Relaxed structures: Mg3P2

In Mg3P2, a fraction x of the P atoms was replaced by As. Every composition used one cell of 10 atoms with 4 of these sites, and the atoms and the lattice relaxed.

Mg3P2 (Pn-3m), relaxed in PW91 (GPAW):
{"group": "Pn-3m", "origin": 2, "cell": {"a": 6.017}, "sites": [["Mg", "6d", 0.25, 0.25, 0.75], ["P", "4b", 0, 0, 0]]}

Mg6AsP3 (R-3m), unstable to distortion according to a learned potential, relaxed in PW91 (GPAW):
{"group": "R-3m", "cell": {"a": 8.637, "c": 10.349}, "sites": [["As", "3a", 0, 0, 0], ["Mg", "18h", 0.0074, 0.5037, 0.2534], ["P", "9e", 0, 0.5, 0]]}

Mg3AsP (Cmme), unstable to distortion according to a learned potential, relaxed in PW91 (GPAW):
{"group": "Cmme", "cell": {"a": 8.523, "b": 8.761, "c": 6.111}, "sites": [["As", "4e", 0.25, 0.25, 0], ["Mg", "4g", 0, 0.25, 0.2709], ["Mg", "8l", 0.25, 0, 0.2511], ["P", "4d", 0, 0, 0.5]]}

Mg3AsP (Cmme), unstable to distortion according to a learned potential, relaxed in rSCAN (GPAW):
{"group": "Cmme", "cell": {"a": 8.485, "b": 8.698, "c": 6.074}, "sites": [["As", "4e", 0.25, 0.25, 0], ["Mg", "4g", 0, 0.25, 0.269], ["Mg", "8l", 0.25, 0, 0.2511], ["P", "4d", 0, 0, 0.5]]}

Mg6As3P (R-3m), unstable to distortion according to a learned potential, relaxed in PW91 (GPAW):
{"group": "R-3m", "cell": {"a": 8.654, "c": 10.809}, "sites": [["As", "9e", 0, 0.5, 0], ["Mg", "18h", 0.0072, 0.5036, 0.7528], ["P", "3a", 0, 0, 0]]}

Mg3As2 (Pn-3m), unstable to distortion according to a learned potential, relaxed in PBEsol (VASP):
{"group": "Pn-3m", "origin": 2, "cell": {"a": 6.163}, "sites": [["As", "4b", 0, 0, 0], ["Mg", "6d", 0.25, 0.25, 0.75]]}

Mg3As2 (Pn-3m), unstable to distortion according to a learned potential, relaxed in PW91 (GPAW):
{"group": "Pn-3m", "origin": 2, "cell": {"a": 6.21}, "sites": [["As", "4b", 0, 0, 0], ["Mg", "6d", 0.25, 0.25, 0.75]]}

Mg3As2 (Pn-3m), unstable to distortion according to a learned potential, relaxed in rSCAN (GPAW):
{"group": "Pn-3m", "origin": 2, "cell": {"a": 6.166}, "sites": [["As", "4b", 0, 0, 0], ["Mg", "6d", 0.25, 0.25, 0.75]]}
